Relaxed structures: Zr2NbN3

Films of Zr2NbN3 with (010) faces were cut to different thicknesses. Each has the bulk's composition, and bare surfaces. The in-plane lattice was held at the bulk's, and all atoms relaxed.

The (010) surface of Zr2NbN3 (Immm), 4.5 Å film, relaxed in PBE (VASP):
12
Lattice="3.2043 0 0 0 9.6439 0 0 0 15.2653" pbc="T T F"
N 1.602 4.822 6.292
N 1.602 1.558 6.503
Zr 0 3.22 6.54
Zr 0 6.424 6.54
N 1.602 8.086 6.503
Nb 0 0 6.75
Nb 1.602 4.822 8.516
Zr 1.602 1.602 8.725
Zr 1.602 8.042 8.725
N 0 3.264 8.762
N 0 6.38 8.762
N 0 0 8.974

The (010) surface of Zr2NbN3 (Immm), 6.8 Å film, relaxed in PBE (VASP):
18
Lattice="3.2043 0 0 0 9.6439 0 0 0 17.5306" pbc="T T F"
N 1.602 1.564 6.408
N 1.602 4.822 6.392
N 1.602 8.08 6.408
Zr 0 3.208 6.619
Zr 0 6.436 6.619
Nb 0 0 6.733
N 0 0 8.765
Zr 1.602 1.607 8.765
N 0 3.227 8.765
Nb 1.602 4.822 8.765
N 0 6.417 8.765
Zr 1.602 8.037 8.765
Nb 0 0 10.798
Zr 0 3.208 10.912
Zr 0 6.436 10.912
N 1.602 1.564 11.122
N 1.602 4.822 11.138
N 1.602 8.08 11.122

The (010) surface of Zr2NbN3 (Immm), 9.1 Å film, relaxed in PBE (VASP):
24
Lattice="3.2043 0 0 0 9.6439 0 0 0 19.7959" pbc="T T F"
N 1.602 1.557 6.423
N 1.602 4.822 6.396
N 1.602 8.087 6.423
Zr 0 3.195 6.575
Zr 0 6.449 6.575
Nb 0 0 6.712
N 0 3.224 8.737
Nb 1.602 4.822 8.72
N 0 6.42 8.737
N 0 0 8.834
Zr 1.602 1.587 8.769
Zr 1.602 8.057 8.769
Zr 0 3.235 11.027
N 1.602 4.822 10.962
Zr 0 6.409 11.027
Nb 0 0 11.076
N 1.602 1.598 11.059
N 1.602 8.046 11.059
Nb 1.602 4.822 13.084
Zr 1.602 1.627 13.221
Zr 1.602 8.017 13.221
N 0 0 13.4
N 0 3.265 13.373
N 0 6.379 13.373
